Crystal record: BaHfS3 (P3m1)

BaHfS3 was derived from SrHfS3 (P3m1; itself made from La2O3 by substitution) by replacing Sr by Ba.

PBEsol: plane-wave DFT (GPAW), gave the structure
G0W0@PBE: many-body GW (ABINIT), at the PBEsol geometry
PET-MAD-S 1.6: machine-learned potential, relaxed for itself

Computing times, on virtual CPUs of a shared server
Method | k-points | One run
PBEsol (GPAW) | 7×7×4 | 48 s on 2 CPUs
r2SCAN (VASP) | 7×7×4 | not given
HSE06 (VASP) | 4×4×2 | not given
G0W0@PBE (ABINIT) | 3×3×2 | not given
PET-MAD-S 1.6 | n/a | under 1 s on 1 CPU
One run is the wall time to compute the 5-atom cell from scratch, at fixed geometry with those k-points, plus any analysis of its bands, orbitals and charges, which differs between methods.

The G0W0@PBE gap is rough, as its k-mesh is coarse. The formation energy's elemental references include the S8 molecule.

data_BaHfS3
_symmetry_space_group_name_H-M 'P3m1'
_symmetry_Int_Tables_number 156
_cell_length_a 4.441
_cell_length_b 4.441
_cell_length_c 7.152
_cell_angle_alpha 90
_cell_angle_beta 90
_cell_angle_gamma 120
loop_
_atom_site_label
_atom_site_fract_x
_atom_site_fract_y
_atom_site_fract_z
S1 0.3333 0.6667 0.4099
S2 0 0 0.7244
S3 0.6667 0.3333 0.9312
Ba1 0 0 0.1917
Hf1 0.3333 0.6667 0.7429

Ba has 7 S at 3.00 to 3.34 Å; Hf has 7 S at 2.38 to 2.90 Å.

Band gap (eV): PBEsol gives 1.40, G0W0@PBE gives 2.46
Formation energy (eV/atom): PBEsol gives −1.627, PET-MAD-S 1.6 gives −1.832
Volume per atom (Å³): PBEsol gives 24.43, PET-MAD-S 1.6 gives 25.24
Bulk modulus (GPa): PBEsol gives 68
Harmonic-mean electron mass (m_e): PBEsol gives 0.783
Harmonic-mean hole mass (m_e): PBEsol gives 0.83

In PBEsol the gap is indirect; the valence edge is mainly S p; the conduction edge is mainly Hf d.

At 0 K, PBEsol finds no imaginary vibration at the zone centre, though PET-MAD-S 1.6 finds it unstable against strain.